Relaxed structures: ZrCu2In

In ZrCu2In, every Zr atom was replaced by Sc, Lu or Hf. Each began in the structure of ZrCu2In, and the atoms and the lattice relaxed within its symmetry.

ZrCu2In (Fm-3m), relaxed in PBEsol (VASP):
{"group": "Fm-3m", "cell": {"a": 6.346}, "sites": [["Cu", "8c", 0.25, 0.25, 0.25], ["In", "4b", 0, 0, 0.5], ["Zr", "4a", 0, 0, 0]]}

ZrCu2In (Fm-3m), relaxed in LDA (GPAW):
{"group": "Fm-3m", "cell": {"a": 6.27}, "sites": [["Cu", "8c", 0.25, 0.25, 0.25], ["In", "4b", 0, 0, 0.5], ["Zr", "4a", 0, 0, 0]]}

ZrCu2In (Fm-3m), relaxed in AM05 (SIESTA):
{"group": "Fm-3m", "cell": {"a": 6.343}, "sites": [["Cu", "8c", 0.25, 0.25, 0.25], ["In", "4b", 0, 0, 0.5], ["Zr", "4a", 0, 0, 0]]}

LuCu2In (Fm-3m), relaxed in LDA (GPAW):
{"group": "Fm-3m", "cell": {"a": 6.362}, "sites": [["Cu", "8c", 0.25, 0.25, 0.25], ["In", "4b", 0, 0, 0.5], ["Lu", "4a", 0, 0, 0]]}

HfCu2In (Fm-3m), relaxed in AM05 (SIESTA):
{"group": "Fm-3m", "cell": {"a": 6.309}, "sites": [["Cu", "8c", 0.25, 0.25, 0.25], ["Hf", "4a", 0, 0, 0], ["In", "4b", 0, 0, 0.5]]}

LuCu2In (Fm-3m), held on the lattice of ZrCu2In, relaxed in PBEsol (VASP):
{"group": "Fm-3m", "cell": {"a": 6.346}, "sites": [["Cu", "8c", 0.25, 0.25, 0.25], ["In", "4b", 0, 0, 0.5], ["Lu", "4a", 0, 0, 0]]}

LuCu2In (Fm-3m), held on the lattice of ZrCu2In, relaxed in LDA (GPAW):
{"group": "Fm-3m", "cell": {"a": 6.27}, "sites": [["Cu", "8c", 0.25, 0.25, 0.25], ["In", "4b", 0, 0, 0.5], ["Lu", "4a", 0, 0, 0]]}
